Relaxed structures: ZnO

Biaxial strain was applied to ZnO in the (0001) plane. Positive strain is tensile. The atoms and the rest of the lattice relaxed, so that the only stress is the imposed one.

ZnO (P63mc), relaxed in WC (SIESTA):
{"group": "P6_3mc", "cell": {"a": 3.245, "c": 5.216}, "sites": [["O", "2b", "1/3", "2/3", 0.3802], ["Zn", "2b", "1/3", "2/3", 0.0001]]}

ZnO (P63mc), -0.8% biaxial strain in the (0001) plane, relaxed in PBEsol (VASP):
{"group": "P6_3mc", "cell": {"a": 3.212, "c": 5.268}, "sites": [["O", "2b", "1/3", "2/3", 0.3775], ["Zn", "2b", "1/3", "2/3", 0.0028]]}

ZnO (P63mc), -0.8% biaxial strain in the (0001) plane, relaxed in WC (SIESTA):
{"group": "P6_3mc", "cell": {"a": 3.219, "c": 5.269}, "sites": [["O", "2b", "1/3", "2/3", 0.3778], ["Zn", "2b", "1/3", "2/3", 0.0025]]}

ZnO (P63mc), +0.8% biaxial strain in the (0001) plane, relaxed in PBEsol (VASP):
{"group": "P6_3mc", "cell": {"a": 3.263, "c": 5.183}, "sites": [["O", "2b", "1/3", "2/3", 0.3817], ["Zn", "2b", "1/3", "2/3", 0.9986]]}

ZnO (P63mc), +0.8% biaxial strain in the (0001) plane, relaxed in WC (SIESTA):
{"group": "P6_3mc", "cell": {"a": 3.271, "c": 5.161}, "sites": [["O", "2b", "1/3", "2/3", 0.3827], ["Zn", "2b", "1/3", "2/3", 0.9976]]}

ZnO (P63mc), +1.6% biaxial strain in the (0001) plane, relaxed in PBEsol (VASP):
{"group": "P6_3mc", "cell": {"a": 3.289, "c": 5.14}, "sites": [["O", "2b", "1/3", "2/3", 0.3838], ["Zn", "2b", "1/3", "2/3", 0.9965]]}

ZnO (P63mc), +1.6% biaxial strain in the (0001) plane, relaxed in WC (SIESTA):
{"group": "P6_3mc", "cell": {"a": 3.297, "c": 5.108}, "sites": [["O", "2b", "1/3", "2/3", 0.3852], ["Zn", "2b", "1/3", "2/3", 0.9951]]}

ZnO (P63mc), +1.6% biaxial strain in the (0001) plane, other dimensions held, relaxed in PBEsol (VASP):
{"group": "P6_3mc", "cell": {"a": 3.289, "c": 5.226}, "sites": [["O", "2b", "1/3", "2/3", 0.3816], ["Zn", "2b", "1/3", "2/3", 0.9987]]}

ZnO (P63mc), +1.6% biaxial strain in the (0001) plane, other dimensions held, relaxed in WC (SIESTA):
{"group": "P6_3mc", "cell": {"a": 3.297, "c": 5.216}, "sites": [["O", "2b", "1/3", "2/3", 0.3822], ["Zn", "2b", "1/3", "2/3", 0.9981]]}
